Relaxed structures: TiMnGa2

In TiMnGa2, every Ti atom was replaced by Zr, Hf or Ta. Each began in the structure of TiMnGa2, and the atoms and the lattice relaxed within its symmetry.

HfMnGa2 (Cmmm), held on the lattice of TiMnGa2, spin-polarized, relaxed in PBEsol (VASP):
{"group": "Cmmm", "cell": {"a": 5.359, "b": 10.815, "c": 3.876}, "sites": [["Ga", "4e", 0.25, 0.25, 0], ["Ga", "4g", 0.2333, 0.5, 0], ["Hf", "4j", 0, 0.1335, 0.5], ["Mn", "4j", 0, 0.3847, 0.5]]}
